HfGe2Si3N8 (R-3m)

HfGe2Si3N8 was built from SnGe2Si3N8 (R-3m; itself made from Ge3N4 by substitution) by replacing Sn by Hf.

How was it computed?
We optimised the atoms and lattice with plane-wave r2SCAN in our DFT code, keeping the symmetry. We then ran the hybrid HSE06 (VASP) on the result.

Computing times, on virtual CPUs of a shared AMD EPYC server
Method | k-points | One run
r2SCAN (our DFT code) | 5×5×5 | 22 s on 1 CPU
GLLB-SC (GPAW) | 5×5×5 | not given
HSE06 (VASP) | 3×3×3 | not given
One run is the wall time to compute the 14-atom cell from scratch, at fixed geometry with those k-points, plus any analysis of its bands, orbitals and charges, which differs between methods.

For the thermal conductivity, force constants were fitted to randomly displaced supercells, with k-meshes of their own, for the phonons' Boltzmann equation with three-phonon, four-phonon and isotope scattering. The crystal is perfect, ordered and at its 0 K volume, and conduction and scattering by electrons are left out. With r2SCAN or PBEsol, half of about 90 measured crystals came within a fifth and nine in ten within a factor of 2, not counting the softest and most anharmonic, for which no value is given. Heat that tunnels between modes is added, by Wigner's formula. A random alloy can conduct several times less than an ordered one, and tens of times less if its masses differ widely. A learned potential lacks long-range dipole forces, and is typically 10 to 25% from DFT.

Where are the atoms?
The crystal is trigonal (R-3m). Its primitive cell in extended XYZ format, in Å:
14
Lattice="2.8633 1.6531 4.7751 -2.8633 1.6531 4.7751 0 -3.3062 4.7751" pbc="T T T"
N 0 0 3.421
N 1.494 -0.863 8.18
N -1.494 -0.863 8.18
N 0 1.725 8.18
N 1.494 0.863 6.145
N 0 -1.725 6.145
N 0 0 10.904
N -1.494 0.863 6.145
Si 1.432 0.827 2.388
Si 0 -1.653 2.388
Si -1.432 0.827 2.388
Ge 0 0 8.869
Ge 0 0 5.456
Hf 0 0 0

What does the calculation predict?
Property | r2SCAN | HSE06
Band gap (eV) | 1.47 | 2.35
Formation energy (eV/atom) | −0.736 | n/a
Volume per atom (Å³) | 9.69 | n/a
Mean lattice thermal conductivity at 300 K (W/(m K)) | 12.9 | n/a

In r2SCAN the gap is direct; the valence edge is mainly N p; the conduction edge is mainly Ge s and Hf d. LDA in our DFT code disagrees on the formation energy, giving −0.966 eV/atom.

What is known of its stability?
At 0 K, r2SCAN finds no imaginary vibration at the zone centre.